Computed properties of LaNiAl3 (I4mm)

This crystal was built from LaCuAl3 (I4mm) by replacing Cu by Ni.

How was it computed?
We optimised the atoms and lattice with plane-wave PBE in VASP, keeping the symmetry. For comparison we relaxed it with the machine-learned potential PET-OMat-S.

Computing times, on virtual CPUs of a shared server
Method | k-points | One run
PBE (VASP) | 8×8×8 | not given
r2SCAN (GPAW) | 8×8×8 | 4 min on 4 CPUs
PET-OMat-S | n/a | under 1 s on 1 CPU
One run is the wall time to compute the 5-atom cell from scratch, at fixed geometry with those k-points, plus any analysis of its bands, orbitals and charges, which differs between methods.

The properties listed below are for a state with no moment on Ni. The plasma energy is the unscreened one, from the bands' slopes on the Fermi surface, which was sampled on a fine grid of its own, and not on the k-mesh. It is not the plasmon's energy, which is shifted by transitions between bands. Among metals that have been measured, Drude fits to optical data mostly come within 10% of such values for simple and noble metals. They are up to about 40% lower for transition metals and their compounds, and lower still for strongly correlated ones. The mean over directions is a root mean square. The product ρλ of resistivity and mean free path follows from the Fermi surface alone, which was sampled on a fine grid of its own, and not on the k-mesh. It assumes one mean free path λ for all electrons, and gives neither ρ nor λ by itself. The smaller it is, the less resistivity a thin film's or wire's surfaces add. As a guide to real films it is rough: among metals that have been measured, fits to resistivity against thickness match it for some, and are larger for most, at times tenfold. The mean over directions is a harmonic one.

What does the calculation predict?
Property | Method and value
Formation energy (eV/atom) | PBE gives −0.562, PET-OMat-S gives −0.562
Volume per atom (Å³) | PBE gives 19.43, PET-OMat-S gives 19.33
Drude plasma energy (mean over directions), in eV | PBE gives 4.29
Resistivity times mean free path, ρλ (mean over directions), in 10⁻¹⁶ Ω m² | PBE gives 13.7

It has no band gap in PBE.

What is known of its stability?
At 0 K, PBE finds no imaginary vibration at the zone centre.

Where are the atoms?
Tetragonal, I4mm (No. 107), with a = 4.297 Å, c = 10.527 Å
Al 2a (0, 0, 0.5927), 4b (0, 1/2, 0.2572)
Ni 2a (0, 0, 0.3656)
La 2a (0, 0, 0.0034)